Relaxed structures: PtAu3

In PtAu3, every Au atom was replaced by Cu, Ag or Cd. Each began in the structure of PtAu3, and the atoms and the lattice relaxed within its symmetry.

PtAu3 (C2/m), relaxed in r2SCAN (our DFT code):
{"group": "C2/m", "cell": {"a": 9.505, "b": 2.94, "c": 4.927, "beta": 100.82}, "sites": [["Au", "2d", 0, 0.5, 0.5], ["Au", "4i", 0.2469, 0.5, 0.2464], ["Pt", "2a", 0, 0, 0]]}

PtAu3 (C2/m), relaxed in N12 (VASP):
{"group": "C2/m", "cell": {"a": 9.493, "b": 2.901, "c": 4.939, "beta": 100.55}, "sites": [["Au", "2d", 0, 0.5, 0.5], ["Au", "4i", 0.2473, 0.5, 0.2467], ["Pt", "2a", 0, 0, 0]]}

PtAu3 (C2/m), relaxed in r2SCAN+SOC (our DFT code):
{"group": "C2/m", "cell": {"a": 9.495, "b": 2.918, "c": 4.929, "beta": 100.57}, "sites": [["Au", "2d", 0, 0.5, 0.5], ["Au", "4i", 0.2471, 0.5, 0.2466], ["Pt", "2a", 0, 0, 0]]}

PtAu3 (C2/m), relaxed in HISS (our DFT code):
{"group": "C2/m", "cell": {"a": 9.525, "b": 2.957, "c": 4.873, "beta": 101.32}, "sites": [["Au", "2d", 0, 0.5, 0.5], ["Au", "4i", 0.2472, 0.5, 0.2464], ["Pt", "2a", 0, 0, 0]]}

PtAu3 (C2/m), relaxed in LDA (SIESTA):
{"group": "C2/m", "cell": {"a": 9.429, "b": 2.889, "c": 4.85, "beta": 101.43}, "sites": [["Au", "2d", 0, 0.5, 0.5], ["Au", "4i", 0.2464, 0.5, 0.2459], ["Pt", "2a", 0, 0, 0]]}

PtCu3 (C2/m), relaxed in N12 (VASP):
{"group": "C2/m", "cell": {"a": 8.607, "b": 2.744, "c": 4.384, "beta": 103.17}, "sites": [["Cu", "2d", 0, 0.5, 0.5], ["Cu", "4i", 0.2466, 0, 0.743], ["Pt", "2a", 0, 0, 0]]}

PtCu3 (C2/m), relaxed in r2SCAN+SOC (our DFT code):
{"group": "C2/m", "cell": {"a": 8.591, "b": 2.729, "c": 4.395, "beta": 102.73}, "sites": [["Cu", "2d", 0, 0.5, 0.5], ["Cu", "4i", 0.247, 0, 0.7422], ["Pt", "2a", 0, 0, 0]]}

PtCu3 (C2/m), relaxed in HSE06 (our DFT code):
{"group": "C2/m", "cell": {"a": 8.698, "b": 2.765, "c": 4.405, "beta": 103.2}, "sites": [["Cu", "2d", 0, 0.5, 0.5], ["Cu", "4i", 0.2473, 0, 0.745], ["Pt", "2a", 0, 0, 0]]}

PtCu3 (C2/m), relaxed in LDA (SIESTA):
{"group": "C2/m", "cell": {"a": 8.467, "b": 2.687, "c": 4.326, "beta": 103.0}, "sites": [["Cu", "2d", 0, 0.5, 0.5], ["Cu", "4i", 0.2464, 0, 0.7421], ["Pt", "2a", 0, 0, 0]]}

PtAg3 (C2/m), relaxed in N12 (VASP):
{"group": "C2/m", "cell": {"a": 9.473, "b": 2.847, "c": 4.949, "beta": 99.92}, "sites": [["Ag", "2d", 0, 0.5, 0.5], ["Ag", "4i", 0.2475, 0.5, 0.2467], ["Pt", "2a", 0, 0, 0]]}

PtAg3 (C2/m), relaxed in r2SCAN+SOC (our DFT code):
{"group": "C2/m", "cell": {"a": 9.511, "b": 2.851, "c": 4.969, "beta": 99.79}, "sites": [["Ag", "2d", 0, 0.5, 0.5], ["Ag", "4i", 0.247, 0.5, 0.2464], ["Pt", "2a", 0, 0, 0]]}

PtAg3 (C2/m), relaxed in HISS (our DFT code):
{"group": "C2/m", "cell": {"a": 9.551, "b": 2.847, "c": 5.019, "beta": 99.47}, "sites": [["Ag", "2d", 0, 0.5, 0.5], ["Ag", "4i", 0.2465, 0.5, 0.2454], ["Pt", "2a", 0, 0, 0]]}

PtAg3 (C2/m), relaxed in HSE06 (our DFT code):
{"group": "C2/m", "cell": {"a": 9.556, "b": 2.848, "c": 5.018, "beta": 99.49}, "sites": [["Ag", "2d", 0, 0.5, 0.5], ["Ag", "4i", 0.2465, 0.5, 0.2456], ["Pt", "2a", 0, 0, 0]]}

PtAg3 (C2/m), relaxed in LDA (SIESTA):
{"group": "C2/m", "cell": {"a": 9.327, "b": 2.804, "c": 4.876, "beta": 99.92}, "sites": [["Ag", "2d", 0, 0.5, 0.5], ["Ag", "4i", 0.2475, 0.5, 0.2469], ["Pt", "2a", 0, 0, 0]]}

PtCd3 (C2/m), relaxed in r2SCAN (our DFT code):
{"group": "C2/m", "cell": {"a": 10.08, "b": 3.101, "c": 4.957, "beta": 104.18}, "sites": [["Cd", "2d", 0, 0.5, 0.5], ["Cd", "4i", 0.2361, 0.5, 0.2359], ["Pt", "2a", 0, 0, 0]]}

PtCd3 (C2/m), relaxed in PBEsol (our DFT code):
{"group": "C2/m", "cell": {"a": 9.875, "b": 3.03, "c": 4.982, "beta": 102.53}, "sites": [["Cd", "2d", 0, 0.5, 0.5], ["Cd", "4i", 0.24, 0.5, 0.2383], ["Pt", "2a", 0, 0, 0]]}

PtCd3 (C2/m), relaxed in N12 (VASP):
{"group": "C2/m", "cell": {"a": 10.008, "b": 3.094, "c": 4.964, "beta": 103.84}, "sites": [["Cd", "2d", 0, 0.5, 0.5], ["Cd", "4i", 0.2386, 0.5, 0.2373], ["Pt", "2a", 0, 0, 0]]}

PtCd3 (C2/m), relaxed in r2SCAN+SOC (our DFT code):
{"group": "C2/m", "cell": {"a": 10.07, "b": 3.09, "c": 4.962, "beta": 103.97}, "sites": [["Cd", "2d", 0, 0.5, 0.5], ["Cd", "4i", 0.2363, 0.5, 0.236], ["Pt", "2a", 0, 0, 0]]}

PtCd3 (C2/m), relaxed in LDA (SIESTA):
{"group": "C2/m", "cell": {"a": 9.848, "b": 3.026, "c": 4.895, "beta": 103.77}, "sites": [["Cd", "2d", 0, 0.5, 0.5], ["Cd", "4i", 0.2399, 0.5, 0.2389], ["Pt", "2a", 0, 0, 0]]}

PtCu3 (C2/m), held on the lattice of PtAu3, relaxed in r2SCAN (our DFT code):
{"group": "C2/m", "cell": {"a": 9.505, "b": 2.939, "c": 4.927, "beta": 100.81}, "sites": [["Cu", "2d", 0, 0.5, 0.5], ["Cu", "4i", 0.2363, 0.5, 0.212], ["Pt", "2a", 0, 0, 0]]}

PtCu3 (C2/m), held on the lattice of PtAu3, relaxed in PBEsol (our DFT code):
{"group": "C2/m", "cell": {"a": 9.448, "b": 2.895, "c": 4.9, "beta": 100.71}, "sites": [["Cu", "2d", 0, 0.5, 0.5], ["Cu", "4i", 0.2399, 0.5, 0.2215], ["Pt", "2a", 0, 0, 0]]}

PtCu3 (C2/m), held on the lattice of PtAu3, relaxed in N12 (VASP):
{"group": "C2/m", "cell": {"a": 9.493, "b": 2.901, "c": 4.939, "beta": 100.55}, "sites": [["Cu", "2d", 0, 0.5, 0.5], ["Cu", "4i", 0.2413, 0.5, 0.2246], ["Pt", "2a", 0, 0, 0]]}

PtCu3 (C2/m), held on the lattice of PtAu3, relaxed in r2SCAN+SOC (our DFT code):
{"group": "C2/m", "cell": {"a": 9.494, "b": 2.919, "c": 4.928, "beta": 100.57}, "sites": [["Cu", "2d", 0, 0.5, 0.5], ["Cu", "4i", 0.2365, 0.5, 0.2142], ["Pt", "2a", 0, 0, 0]]}

PtCu3 (C2/m), held on the lattice of PtAu3, relaxed in HSE06 (our DFT code):
{"group": "C2/m", "cell": {"a": 9.541, "b": 2.959, "c": 4.881, "beta": 101.24}, "sites": [["Cu", "2d", 0, 0.5, 0.5], ["Cu", "4i", 0.2378, 0.5, 0.2202], ["Pt", "2a", 0, 0, 0]]}

PtCu3 (C2/m), held on the lattice of PtAu3, relaxed in LDA (SIESTA):
{"group": "C2/m", "cell": {"a": 9.428, "b": 2.889, "c": 4.85, "beta": 101.42}, "sites": [["Cu", "2d", 0, 0.5, 0.5], ["Cu", "4i", 0.2418, 0.5, 0.227], ["Pt", "2a", 0, 0, 0]]}
